Computed properties of Al6PSb4As (Pm)

Al6PSb4As was built from Al6PAs5 (Pm; itself made from AlAs by substitution) by replacing 80% of the As by Sb in an ordered pattern.

The geometry is from r2SCAN (VASP, 450 eV cutoff) under symmetry constraints. Single-point runs followed with the hybrid HSE06@PBE (GPAW). Values from PBEsol (VASP) follow a separate relaxation.

Computing times, on virtual CPUs of a shared server
Method | k-points | One run
r2SCAN (VASP) | 4×6×3 | not given
r2SCAN (GPAW) | 4×6×3 | 5.7 min on 6 CPUs
PBEsol (VASP) | 4×6×3 | not given
HSE06@PBE (GPAW) | 2×4×2 | 2.7 min on 4 CPUs
One run is the wall time to compute the 12-atom cell from scratch, at fixed geometry with those k-points, plus any analysis of its bands, orbitals and charges, which differs between methods.

The formation energy's elemental references include orthorhombic P.

Property | Method and value
Band gap (eV) | r2SCAN gives 0.91, HSE06@PBE gives 1.18, PBEsol gives 0.50
Formation energy (eV/atom) | r2SCAN gives −0.350, PBEsol gives −0.198
Volume per atom (Å³) | r2SCAN gives 26.71, PBEsol gives 26.57
Harmonic-mean electron mass (m_e) | r2SCAN gives 0.217, PBEsol gives 0.162

In r2SCAN the gap is direct; the valence edge is mainly Sb p. mBJ in the program VASP has no result, as it failed a test of convergence.

At 0 K, the machine-learned potential PET-OMat-S finds no imaginary vibration in a supercell of 24 atoms. Its r2SCAN energy of mixing from Al6PAs5 and Al6PSb5 in the Pm structure is +18 meV/atom.

data_Al6PSb4As
_symmetry_space_group_name_H-M 'Pm'
_symmetry_Int_Tables_number 6
_cell_length_a 7.323
_cell_length_b 4.228
_cell_length_c 10.353
_cell_angle_alpha 90
_cell_angle_beta 90.01
_cell_angle_gamma 90
loop_
_atom_site_label
_atom_site_fract_x
_atom_site_fract_y
_atom_site_fract_z
Al1 0.0142 0 0.0108
Al2 0.3548 0 0.326
Al3 0.6634 0 0.6479
Al4 0.4889 0.5 0.0039
Al5 0.812 0.5 0.3471
Al6 0.1675 0.5 0.6637
P1 0.6636 0 0.4153
As1 0.3397 0 0.084
Sb1 0.9958 0 0.7518
Sb2 0.8291 0.5 0.0925
Sb3 0.1685 0.5 0.4095
Sb4 0.5025 0.5 0.7474